Relaxed structures: Bi4As3Se

In Bi4As3Se, every As atom was replaced by P or Sb. Each began in the structure of Bi4As3Se, and the atoms and the lattice relaxed within its symmetry.

Bi4As3Se (Pm), relaxed in OFR2 (VASP):
{"group": "Pm", "cell": {"a": 7.331, "b": 4.15, "c": 7.555, "beta": 108.28}, "sites": [["As", "1a", 0.2908, 0, 0.7545], ["As", "1a", 0.7896, 0, 0.2541], ["As", "1b", 0.7895, 0.5, 0.7551], ["Bi", "1a", 0.0008, 0, 0.9983], ["Bi", "1a", 0.5163, 0, 0.5132], ["Bi", "1b", 0.5023, 0.5, 0.9806], ["Bi", "1b", 0.9949, 0.5, 0.4865], ["Se", "1b", 0.2982, 0.5, 0.2582]]}

Bi4As3Se (Pm), relaxed in r2SCAN (our DFT code):
{"group": "Pm", "cell": {"a": 7.568, "b": 4.157, "c": 7.602, "beta": 107.62}, "sites": [["As", "1a", 0.2972, 0, 0.7565], ["As", "1a", 0.7949, 0, 0.2557], ["As", "1b", 0.7919, 0.5, 0.756], ["Bi", "1a", 0.5121, 0, 0.513], ["Bi", "1a", 0.994, 0, 0.9957], ["Bi", "1b", 0.4979, 0.5, 0.9783], ["Bi", "1b", 0.9892, 0.5, 0.4837], ["Se", "1b", 0.3054, 0.5, 0.2614]]}

Bi4As3Se (Pm), relaxed in HSE06 (our DFT code):
{"group": "Pm", "cell": {"a": 7.527, "b": 4.09, "c": 7.606, "beta": 107.07}, "sites": [["As", "1a", 0.2564, 0, 0.7967], ["As", "1a", 0.7582, 0, 0.2987], ["As", "1b", 0.7501, 0.5, 0.7881], ["Bi", "1a", 0.5166, 0, 0.5148], ["Bi", "1a", 0.999, 0, 0.9977], ["Bi", "1b", 0.4869, 0.5, 0.9915], ["Bi", "1b", 0.9832, 0.5, 0.4984], ["Se", "1b", 0.2501, 0.5, 0.2965]]}

Bi4As3Se (Pm), relaxed in LDA (CP2K):
{"group": "Pm", "cell": {"a": 7.304, "b": 4.132, "c": 7.477, "beta": 108.24}, "sites": [["As", "1a", 0.2897, 0, 0.7547], ["As", "1a", 0.7886, 0, 0.2542], ["As", "1b", 0.7903, 0.5, 0.7561], ["Bi", "1a", 0.0022, 0, 0.9984], ["Bi", "1a", 0.5169, 0, 0.5128], ["Bi", "1b", 0.5024, 0.5, 0.9798], ["Bi", "1b", 0.9952, 0.5, 0.4856], ["Se", "1b", 0.297, 0.5, 0.2587]]}

Bi4P3Se (Pm), relaxed in r2SCAN (our DFT code):
{"group": "Pm", "cell": {"a": 7.414, "b": 4.018, "c": 7.483, "beta": 106.69}, "sites": [["Bi", "1a", 0.5202, 0, 0.5192], ["Bi", "1a", 0.9961, 0, 0.9913], ["Bi", "1b", 0.4867, 0.5, 0.9879], ["Bi", "1b", 0.9781, 0.5, 0.5025], ["P", "1a", 0.26, 0, 0.8009], ["P", "1a", 0.7614, 0, 0.3071], ["P", "1b", 0.7488, 0.5, 0.7829], ["Se", "1b", 0.2492, 0.5, 0.2906]]}

Bi4P3Se (Pm), relaxed in LDA (CP2K):
{"group": "Pm", "cell": {"a": 7.195, "b": 4.0, "c": 7.345, "beta": 107.57}, "sites": [["Bi", "1a", 0.5214, 0, 0.5178], ["Bi", "1a", 0.9965, 0, 0.9952], ["Bi", "1b", 0.5053, 0.5, 0.978], ["Bi", "1b", 0.9927, 0.5, 0.4874], ["P", "1a", 0.2965, 0, 0.7572], ["P", "1a", 0.7927, 0, 0.2567], ["P", "1b", 0.786, 0.5, 0.7533], ["Se", "1b", 0.2912, 0.5, 0.2547]]}

Bi4Sb3Se (Pm), relaxed in OFR2 (VASP):
{"group": "Pm", "cell": {"a": 7.608, "b": 4.502, "c": 7.641, "beta": 110.39}, "sites": [["Bi", "1a", 0.0144, 0, 0.005], ["Bi", "1a", 0.5091, 0, 0.4997], ["Bi", "1b", 0.0095, 0.5, 0.4919], ["Bi", "1b", 0.5047, 0.5, 0.9963], ["Sb", "1a", 0.2812, 0, 0.7495], ["Sb", "1a", 0.7818, 0, 0.2495], ["Sb", "1b", 0.7845, 0.5, 0.7527], ["Se", "1b", 0.2972, 0.5, 0.2559]]}

Bi4Sb3Se (Pm), relaxed in HSE06 (our DFT code) (doubtful: it relaxed to a cell whose proportions differ from the given one's by over 8%):
{"group": "Pm", "cell": {"a": 7.825, "b": 4.32, "c": 7.924, "beta": 107.71}, "sites": [["Bi", "1a", 0.0028, 0, 0.0078], ["Bi", "1a", 0.5047, 0, 0.5066], ["Bi", "1b", 0.4892, 0.5, 0.9989], ["Bi", "1b", 0.9967, 0.5, 0.4926], ["Sb", "1a", 0.2522, 0, 0.7917], ["Sb", "1a", 0.7544, 0, 0.2905], ["Sb", "1b", 0.7498, 0.5, 0.7891], ["Se", "1b", 0.2506, 0.5, 0.3051]]}

Bi4Sb3Se (Pm), relaxed in LDA (CP2K):
{"group": "Pm", "cell": {"a": 7.589, "b": 4.449, "c": 7.634, "beta": 110.01}, "sites": [["Bi", "1a", 0.0146, 0, 0.0049], ["Bi", "1a", 0.5074, 0, 0.4981], ["Bi", "1b", 0.0066, 0.5, 0.4887], ["Bi", "1b", 0.5017, 0.5, 0.9928], ["Sb", "1a", 0.2822, 0, 0.7505], ["Sb", "1a", 0.7832, 0, 0.2505], ["Sb", "1b", 0.7875, 0.5, 0.7554], ["Se", "1b", 0.2991, 0.5, 0.2596]]}

Bi4Sb3Se (Pm), held on the lattice of Bi4As3Se, relaxed in PBEsol (our DFT code):
{"group": "Pm", "cell": {"a": 7.253, "b": 4.164, "c": 7.557, "beta": 108.57}, "sites": [["Bi", "1a", 0.0276, 0, 0.0046], ["Bi", "1a", 0.5166, 0, 0.4946], ["Bi", "1b", 0.0267, 0.5, 0.498], ["Bi", "1b", 0.5209, 0.5, 0.0028], ["Sb", "1a", 0.2731, 0, 0.7509], ["Sb", "1a", 0.773, 0, 0.2509], ["Sb", "1b", 0.7723, 0.5, 0.7492], ["Se", "1b", 0.2721, 0.5, 0.2493]]}

Bi4Sb3Se (Pm), held on the lattice of Bi4As3Se, relaxed in LDA (CP2K):
{"group": "Pm", "cell": {"a": 7.303, "b": 4.132, "c": 7.477, "beta": 108.27}, "sites": [["Bi", "1a", 0.0273, 0, 0.0042], ["Bi", "1a", 0.5184, 0, 0.4957], ["Bi", "1b", 0.0253, 0.5, 0.498], ["Bi", "1b", 0.5207, 0.5, 0.0021], ["Sb", "1a", 0.2727, 0, 0.7502], ["Sb", "1a", 0.7727, 0, 0.2502], ["Sb", "1b", 0.7727, 0.5, 0.75], ["Se", "1b", 0.2726, 0.5, 0.25]]}
